Relaxed structures: Hf3Zn3N

In Hf3Zn3N, one Hf atom in 12 was replaced by Ta or Pb. All runs used one cell of 28 atoms, in which the atoms and the lattice relaxed.

Ta substituting for Hf in Hf3Zn3N (Fd-3m), 1 in 12, relaxed in r2SCAN:
{"group": "Imm2", "cell": {"a": 8.408, "b": 8.438, "c": 11.927}, "sites": [["Hf", "2a", 0, 0, 0.1842], ["Hf", "2a", 0, 0, 0.815], ["Hf", "2b", 0, 0.5, 0.9369], ["Hf", "8e", 0.1842, 0.3131, 0.7487], ["Hf", "8e", 0.1894, 0.1858, 0.9994], ["N", "4c", 0.2489, 0.5, 0.6245], ["N", "4d", 0, 0.2511, 0.8758], ["Ta", "2b", 0, 0.5, 0.5736], ["Zn", "4c", 0.1622, 0.5, 0.3325], ["Zn", "4c", 0.1634, 0, 0.4172], ["Zn", "4c", 0.2486, 0, 0.6248], ["Zn", "4d", 0, 0.1646, 0.5801], ["Zn", "4d", 0, 0.2516, 0.3759], ["Zn", "4d", 0, 0.337, 0.1682]]}

Ta substituting for Hf in Hf3Zn3N (Fd-3m), 1 in 12, relaxed in PBEsol:
{"group": "Imm2", "cell": {"a": 8.358, "b": 8.386, "c": 11.856}, "sites": [["Hf", "2a", 0, 0, 0.184], ["Hf", "2a", 0, 0, 0.815], ["Hf", "2b", 0, 0.5, 0.9369], ["Hf", "8e", 0.1845, 0.313, 0.7488], ["Hf", "8e", 0.1893, 0.1861, 0.9994], ["N", "4c", 0.2485, 0.5, 0.6243], ["N", "4d", 0, 0.2509, 0.8758], ["Ta", "2b", 0, 0.5, 0.5736], ["Zn", "4c", 0.1623, 0.5, 0.3324], ["Zn", "4c", 0.1633, 0, 0.4172], ["Zn", "4c", 0.2486, 0, 0.6249], ["Zn", "4d", 0, 0.1648, 0.5802], ["Zn", "4d", 0, 0.2516, 0.3759], ["Zn", "4d", 0, 0.3369, 0.1682]]}

Pb substituting for Hf in Hf3Zn3N (Fd-3m), 1 in 12, relaxed in r2SCAN:
{"group": "Imm2", "cell": {"a": 8.333, "b": 8.669, "c": 12.077}, "sites": [["Hf", "2a", 0, 0, 0.1897], ["Hf", "2a", 0, 0, 0.8142], ["Hf", "2b", 0, 0.5, 0.4393], ["Hf", "8e", 0.182, 0.1834, 0.0024], ["Hf", "8e", 0.1847, 0.3157, 0.2536], ["N", "4c", 0.2498, 0.5, 0.3798], ["N", "4d", 0, 0.2313, 0.1388], ["Pb", "2b", 0, 0.5, 0.0317], ["Zn", "4c", 0.1602, 0.5, 0.6667], ["Zn", "4c", 0.1627, 0, 0.5835], ["Zn", "4c", 0.2375, 0, 0.3622], ["Zn", "4d", 0, 0.1665, 0.4227], ["Zn", "4d", 0, 0.2495, 0.6228], ["Zn", "4d", 0, 0.3252, 0.8241]]}

Pb substituting for Hf in Hf3Zn3N (Fd-3m), 1 in 12, relaxed in PBEsol:
{"group": "Imm2", "cell": {"a": 8.294, "b": 8.614, "c": 11.969}, "sites": [["Hf", "2a", 0, 0, 0.1904], ["Hf", "2a", 0, 0, 0.8143], ["Hf", "2b", 0, 0.5, 0.4399], ["Hf", "8e", 0.1832, 0.1816, 0.0022], ["Hf", "8e", 0.185, 0.3155, 0.2529], ["N", "4c", 0.2494, 0.5, 0.3786], ["N", "4d", 0, 0.2318, 0.1349], ["Pb", "2b", 0, 0.5, 0.0416], ["Zn", "4c", 0.1607, 0.5, 0.6675], ["Zn", "4c", 0.1618, 0, 0.5827], ["Zn", "4c", 0.2395, 0, 0.364], ["Zn", "4d", 0, 0.1665, 0.4214], ["Zn", "4d", 0, 0.2497, 0.6227], ["Zn", "4d", 0, 0.3263, 0.825]]}
